Crystal record: YGe2TaO8 (I-4)

The starting structure is that of ZrGeO4 (I4_1/a), with Zr replaced by equal parts of Y and Ta in one ordered arrangement.

Method
The geometry is from PBEsol (VASP, 520 eV cutoff) under symmetry constraints. Single-point runs followed with the hybrid HSE06@PBE (GPAW) and r2SCAN (GPAW). Values from the machine-learned potential SevenNet-0 follow a separate relaxation.

Computing times, on virtual CPUs of a shared Intel Xeon server
Method | k-points | One run
PBEsol (VASP) | 5×5×5 | not given
r2SCAN (GPAW) | 5×5×5 | 14 min on 2 CPUs
HSE06@PBE (GPAW) | 3×3×3 | 3.9 min on 2 CPUs
SevenNet-0 | n/a | under 1 s on 1 CPU
One run is the wall time to compute the 12-atom cell from scratch, at fixed geometry with those k-points, plus any analysis of its bands, orbitals and charges, which differs between methods.

Structure
{"space_group": "I-4 (No. 82)", "abc_angstrom": [4.867, 4.867, 10.652], "angles": [90, 90, 90], "sites": [["O", "8g", 0.1586, 0.2348, 0.3392], ["O", "8g", 0.2714, 0.1864, 0.074], ["Ge", "2c", 0, 0.5, 0.25], ["Ge", "2a", 0, 0, 0], ["Y", "2d", 0.5, 0, 0.25], ["Ta", "2b", 0, 0, 0.5]]}

Y has 8 O at 2.23 to 2.36 Å; Ta has 8 O at 2.05 to 2.20 Å; Ge has 4 O at 1.78 to 1.79 Å.

Stability
At 0 K, PBEsol finds no imaginary vibration at the zone centre.

Properties
Property | Method and value
Band gap (eV) | PBEsol gives 3.39, HSE06@PBE gives 5.36, r2SCAN gives 3.94
Formation energy (eV/atom) | PBEsol gives −2.525, SevenNet-0 gives −2.415
Volume per atom (Å³) | PBEsol gives 10.51, SevenNet-0 gives 10.94
Mean static permittivity | PBEsol gives 21.3
Bulk modulus (GPa) | PBEsol gives 214, SevenNet-0 gives 194
Harmonic-mean electron mass (m_e) | PBEsol gives 1.222

In PBEsol the gap is indirect; the valence edge is mainly O p; the conduction edge is mainly Ta d. In GPAW, PBEsol gives a harmonic-mean electron mass of 1.099 m_e.